Computed properties of CdZrN2 (R-3m)

This crystal was modelled from SrZrN2 (R-3m) by replacing Sr by Cd.

Structure relaxed by PBE in the program VASP. Also run on that structure: the hybrid HSE06@PBE (GPAW). Relaxed separately: the machine-learned potential MACE-MPA-0 and revTPSS (VASP).

Computing times, on virtual CPUs of a shared server
Method | k-points | One run
PBE (VASP) | 13×13×13 | not given
revTPSS (VASP) | 13×13×13 | not given
HSE06@PBE (GPAW) | 7×7×7 | 17 min on 6 CPUs
MACE-MPA-0 | n/a | under 1 s on 1 CPU
One run is the wall time to compute the 4-atom cell from scratch, at fixed geometry with those k-points, plus any analysis of its bands, orbitals and charges, which differs between methods.

In revTPSS, the valence edge lies off the points of symmetry and was only roughly located, which at times puts the hole mass 10% or more off.

{"space_group": "R-3m (No. 166, hexagonal axes)", "abc_angstrom": [3.339, 3.339, 16.34], "angles": [90, 90, 120], "sites": [["N", "6c", 0, 0, 0.2367], ["Cd", "3a", 0, 0, 0], ["Zr", "3b", 0, 0, 0.5]]}

Zr has 6 N at 2.24 Å; Cd has 6 N at 2.49 Å.

Property | Method and value
Band gap (eV) | PBE gives 1.67, HSE06@PBE gives 2.72, revTPSS gives 1.70
Formation energy (eV/atom) | PBE gives −0.692, MACE-MPA-0 gives −0.706
Volume per atom (Å³) | PBE gives 13.15, MACE-MPA-0 gives 13.26, revTPSS gives 12.93
Harmonic-mean electron mass (m_e) | revTPSS gives 0.819
Harmonic-mean hole mass (m_e) | revTPSS gives 0.61
Highest TO phonon at Γ (cm⁻¹) | PBE gives 567, MACE-MPA-0 gives 563

In PBE the gap is indirect; the valence edge is mainly N p; the conduction edge is mainly Cd s and N s. All-electron LDA in the program FLEUR has no result, as it didn't converge within the allowed steps.

At 0 K, PBE finds no imaginary vibration at the zone centre, though MACE-MPA-0 finds it unstable against strain.